Relaxed structures: InScAlN3

In InScAlN3, one Al atom in 4 was replaced by Zn or Ga. All runs used one cell of 24 atoms, in which the atoms and the lattice relaxed.

Zn substituting for Al in InScAlN3 (P3m1), 1 in 4, spin-polarized, relaxed in r2SCAN (VASP):
{"group": "P3m1", "cell": {"a": 6.302, "c": 7.642}, "sites": [["Al", "3d", 0.5011, 0.0021, 0.6709], ["In", "1b", "1/3", "2/3", 0.3322], ["In", "3d", 0.332, 0.166, 0.3399], ["N", "1a", 0, 0, 0.157], ["N", "1b", "1/3", "2/3", 0.8202], ["N", "1c", "2/3", "1/3", 0.525], ["N", "3d", 0.0003, 0.5002, 0.1575], ["N", "3d", 0.1741, 0.3482, 0.5224], ["N", "3d", 0.3463, 0.1732, 0.8213], ["Sc", "1c", "2/3", "1/3", 0.9942], ["Sc", "3d", 0.1662, 0.3323, 0.9862], ["Zn", "1a", 0, 0, 0.677]]}

Zn substituting for Al in InScAlN3 (P3m1), 1 in 4, spin-polarized, relaxed in PBEsol (Quantum ESPRESSO) (doubtful):
{"group": "P3m1", "cell": {"a": 6.275, "c": 7.594}, "sites": [["Al", "3d", 0.5009, 0.0018, 0.6711], ["In", "1b", "1/3", "2/3", 0.3325], ["In", "3d", 0.3315, 0.1658, 0.3394], ["N", "1a", 0, 0, 0.1549], ["N", "1b", "1/3", "2/3", 0.8215], ["N", "1c", "2/3", "1/3", 0.5249], ["N", "3d", 0.0002, 0.5001, 0.1561], ["N", "3d", 0.1735, 0.347, 0.5218], ["N", "3d", 0.3461, 0.1731, 0.8235], ["Sc", "1c", "2/3", "1/3", 0.9944], ["Sc", "3d", 0.166, 0.3321, 0.9861], ["Zn", "1a", 0, 0, 0.6776]]}

Ga substituting for Al in InScAlN3 (P3m1), 1 in 4, relaxed in r2SCAN (VASP):
{"group": "P3m1", "cell": {"a": 6.284, "c": 7.654}, "sites": [["Al", "3d", 0.5002, 0.0004, 0.67], ["Ga", "1a", 0, 0, 0.6722], ["In", "1b", "1/3", "2/3", 0.336], ["In", "3d", 0.3332, 0.1666, 0.3386], ["N", "1a", 0, 0, 0.157], ["N", "1b", "1/3", "2/3", 0.8189], ["N", "1c", "2/3", "1/3", 0.5262], ["N", "3d", 0.0002, 0.5001, 0.1572], ["N", "3d", 0.1695, 0.339, 0.5249], ["N", "3d", 0.3395, 0.1698, 0.8199], ["Sc", "1c", "2/3", "1/3", 0.9913], ["Sc", "3d", 0.1668, 0.3337, 0.9889]]}

Ga substituting for Al in InScAlN3 (P3m1), 1 in 4, relaxed in PBEsol (Quantum ESPRESSO):
{"group": "P3m1", "cell": {"a": 6.261, "c": 7.607}, "sites": [["Al", "3d", 0.5002, 0.0004, 0.6706], ["Ga", "1a", 0, 0, 0.673], ["In", "1b", "1/3", "2/3", 0.3348], ["In", "3d", 0.3331, 0.1666, 0.3377], ["N", "1a", 0, 0, 0.1556], ["N", "1b", "1/3", "2/3", 0.8207], ["N", "1c", "2/3", "1/3", 0.5258], ["N", "3d", 0.0002, 0.5001, 0.1558], ["N", "3d", 0.1694, 0.3388, 0.5245], ["N", "3d", 0.3394, 0.1697, 0.8218], ["Sc", "1c", "2/3", "1/3", 0.9916], ["Sc", "3d", 0.1668, 0.3336, 0.9891]]}
